Relaxed structures: Hf3Ti3VN7

The amount of Mo in Hf3Ti3VN7 was varied, by putting it in place of one Hf atom (site 1 of 3) in cells of 42 and 28 atoms. In each cell the atoms and the lattice relaxed.

Hf3Ti3VN7 (R3m), relaxed in PBEsol:
{"group": "R3m", "cell": {"a": 3.063, "c": 52.208}, "sites": [["Hf", "3a", 0, 0, 0.1382], ["Hf", "3a", 0, 0, 0.5747], ["Hf", "3a", 0, 0, 0.8565], ["N", "3a", 0, 0, 0.0698], ["N", "3a", 0, 0, 0.2158], ["N", "3a", 0, 0, 0.3582], ["N", "3a", 0, 0, 0.4971], ["N", "3a", 0, 0, 0.6459], ["N", "3a", 0, 0, 0.78], ["N", "3a", 0, 0, 0.9334], ["Ti", "3a", 0, 0, 0.0015], ["Ti", "3a", 0, 0, 0.29], ["Ti", "3a", 0, 0, 0.7146], ["V", "3a", 0, 0, 0.4245]]}

Mo substituting for Hf (site 1 of 3) in Hf3Ti3VN7 (R3m), 11.1% Mo, relaxed in r2SCAN (doubtful: the cells may differ in a second way, such as a distortion that only some of them made, so their differences needn't come from the stated change):
42
Lattice="0.0025 -5.3354 -0.0027 -4.6218 -2.6655 0.0027 1.5567 -0.8988 -17.4704" pbc="T T T"
N -3.069 -7.117 -16.367
N -1.53 -4.451 -16.367
N 0.008 -1.783 -16.363
Ti -3.071 -5.339 -15.188
Ti 0.006 -5.343 -15.168
Ti -1.531 -2.666 -15.165
N -1.523 -6.233 -13.951
N -3.069 -3.556 -13.947
N 0.008 -3.566 -13.949
Hf -3.065 -7.106 -12.638
Hf -1.538 -4.461 -12.638
Hf 0.024 -1.792 -12.639
N -3.065 -5.342 -11.256
N 0.014 -5.343 -11.262
N -1.527 -2.673 -11.259
Hf -1.548 -6.218 -9.899
Hf -3.069 -3.592 -9.906
Hf 0.039 -3.549 -9.909
N -3.06 -7.227 -8.622
N -1.43 -4.404 -8.622
N -0.076 -1.734 -8.627
Mo -3.075 -5.336 -7.521
Hf 0.063 -5.358 -7.193
Hf -1.49 -2.708 -7.19
N -1.551 -6.216 -6.055
N -3.062 -3.603 -5.998
N 0.052 -3.549 -6
V -2.912 -6.975 -4.758
V -1.574 -4.659 -4.758
V -0.097 -1.722 -4.691
N -3.151 -5.293 -3.656
N 0.052 -5.289 -3.702
N -1.555 -2.733 -3.699
Ti -1.55 -6.217 -2.551
Ti -0.04 -3.561 -2.531
Ti -3.098 -3.517 -2.529
N -3.093 -7.111 -1.291
N -1.547 -4.434 -1.291
N -0.01 -1.772 -1.297
Ti -3.074 -5.337 -0.085
Ti -0.011 -5.343 -0.068
Ti -1.54 -2.651 -0.066

Mo substituting for Hf (site 1 of 3) in Hf3Ti3VN7 (R3m), 11.1% Mo, relaxed in PBEsol (doubtful: the cells may differ in a second way, such as a distortion that only some of them made, so their differences needn't come from the stated change):
42
Lattice="0.0003 -5.2903 -0.0005 -4.5817 -2.6449 0.0005 1.53 -0.8834 -17.39" pbc="T T T"
N -3.049 -7.055 -16.298
N -1.524 -4.412 -16.298
N -0.001 -1.763 -16.298
Ti -3.049 -5.293 -15.134
Ti -0.002 -5.295 -15.11
Ti -1.525 -2.641 -15.11
N -1.523 -6.175 -13.908
N -3.053 -3.524 -13.906
N -0.002 -3.53 -13.907
Hf -3.052 -7.041 -12.578
Hf -1.537 -4.417 -12.578
Hf 0.011 -1.77 -12.577
N -3.053 -5.291 -11.209
N 0.001 -5.291 -11.217
N -1.526 -2.645 -11.216
Hf -1.544 -6.162 -9.867
Hf -3.053 -3.546 -9.871
Hf 0.017 -3.518 -9.872
N -3.053 -7.129 -8.561
N -1.461 -4.372 -8.561
N -0.064 -1.726 -8.564
Mo -3.056 -5.289 -7.415
Hf 0.005 -5.293 -7.173
Hf -1.523 -2.648 -7.172
N -1.57 -6.147 -5.949
N -3.054 -3.579 -5.943
N 0.046 -3.501 -5.943
V -3.046 -6.955 -4.744
V -1.609 -4.465 -4.744
V 0.079 -1.809 -4.727
N 0.004 -5.29 -3.697
N -1.525 -2.649 -3.696
N -3.056 -5.289 -3.595
Ti -1.497 -6.189 -2.516
Ti -3.052 -3.488 -2.513
Ti -0.032 -3.549 -2.514
N -3.054 -7.062 -1.296
N -1.52 -4.405 -1.296
N -0.007 -1.759 -1.299
Ti -3.053 -5.291 -0.101
Ti 0 -5.294 -0.066
Ti -1.525 -2.643 -0.065

Mo substituting for Hf (site 1 of 3) in Hf3Ti3VN7 (R3m), 16.7% Mo, relaxed in r2SCAN:
28
Lattice="-1.5353 2.6592 0 1.5353 2.6592 0 0 -1.7728 -34.9117" pbc="T T T"
N 0 0 -33.762
Ti 0 1.773 -32.578
N 0 3.546 -31.341
Hf 0 0 -30.021
N 0 1.773 -28.648
Hf 0 3.546 -27.297
N 0 0 -26.038
Mo 0 1.773 -24.752
N 0 3.546 -23.478
V 0 0 -22.283
N 0 1.773 -21.203
Ti 0 3.546 -20.046
N 0 0 -18.813
Ti 0 1.773 -17.579
N 0 3.546 -16.412
Ti 0 0 -15.23
N 0 1.773 -13.983
Hf 0 3.546 -12.66
N 0 0 -11.321
Hf 0 1.773 -9.955
N 0 3.546 -8.577
Hf 0 0 -7.239
N 0 1.773 -5.948
V 0 3.546 -4.752
N 0 0 -3.625
Ti 0 1.773 -2.485
N 0 3.546 -1.257
Ti 0 0 -0.023

Mo substituting for Hf (site 1 of 3) in Hf3Ti3VN7 (R3m), 16.7% Mo, relaxed in PBEsol:
28
Lattice="-1.5247 2.6409 0 1.5247 2.6409 0 0 -1.7606 -34.7093" pbc="T T T"
N 0 0 -33.568
Ti 0 1.761 -32.389
N 0 3.521 -31.174
Hf 0 0 -29.843
N 0 1.761 -28.478
Hf 0 3.521 -27.14
N 0 0 -25.846
Mo 0 1.761 -24.6
N 0 3.521 -23.332
V 0 0 -22.159
N 0 1.761 -21.09
Ti 0 3.521 -19.926
N 0 0 -18.713
Ti 0 1.761 -17.489
N 0 3.521 -16.327
Ti 0 0 -15.149
N 0 1.761 -13.927
Hf 0 3.521 -12.596
N 0 0 -11.257
Hf 0 1.761 -9.898
N 0 3.521 -8.531
Hf 0 0 -7.194
N 0 1.761 -5.883
V 0 3.521 -4.725
N 0 0 -3.607
Ti 0 1.761 -2.458
N 0 3.521 -1.249
Ti 0 0 -0.028
